Computed properties of Tl4C2SeS5 (C2)

Tl4C2SeS5 was derived from Tl2CS3 (C2/c) by replacing 16.7% of the S by Se in an ordered pattern.

r2SCAN: meta-GGA DFT (VASP), gave the structure
HSE06: hybrid DFT (VASP), at the r2SCAN geometry
PBEsol: plane-wave DFT (GPAW), relaxed for itself

Computing times, on virtual CPUs of a shared AMD EPYC server
Method | k-points | One run
r2SCAN (VASP) | 5×5×3 | not given
PBEsol (GPAW) | 5×5×3 | 4.2 min on 2 CPUs
LAK (VASP) | 5×5×3 | not given
mBEEF (VASP) | 5×5×3 | not given
revPBE0 (VASP) | 3×3×2 | not given
HSE06 (VASP) | 3×3×2 | not given
One run is the wall time to compute the 12-atom cell from scratch, at fixed geometry with those k-points, plus any analysis of its bands, orbitals and charges, which differs between methods.

Spin-orbit coupling is left out of the properties listed below, though the crystal holds Tl. The formation energy's elemental references include diamond-cubic C and the S8 molecule.

The crystal is monoclinic (C2). Its primitive cell in POSCAR format:
Tl4C2SeS5
1.0
5.5095 -3.4237 0.065
5.5095 3.4237 0.065
-4.5423 0 8.2452
C Se S Tl
2 1 5 4
Direct
0.0542 0.9458 0.25
0.9366 0.0634 0.75
0.3311 0.6689 0.25
0.6855 0.3145 0.75
0.0512 0.187 0.4138
0.9452 0.8183 0.5862
0.813 0.9488 0.0862
0.1817 0.0548 0.9138
0.8624 0.4542 0.128
0.1412 0.5479 0.867
0.5458 0.1376 0.372
0.4521 0.8588 0.633

Property | r2SCAN | HSE06 | PBEsol
Band gap (eV) | 1.87 | 2.48 | 1.43
Formation energy (eV/atom) | −0.151 | n/a | −0.031
Volume per atom (Å³) | 26.09 | n/a | 24.08
Harmonic-mean hole mass (m_e) | n/a | n/a | 1.19

In r2SCAN the gap is indirect; the valence edge is mainly S p and Se p; the conduction edge is mainly C p and S p. revPBE0 typically makes a semiconductor's gap 0.6 eV too wide. The hybrid revPBE0 in the program VASP disagrees on the band gap, giving 3.19 eV. The machine-learned potential PET-OMat-S has no result, as it relaxes the crystal to another structure.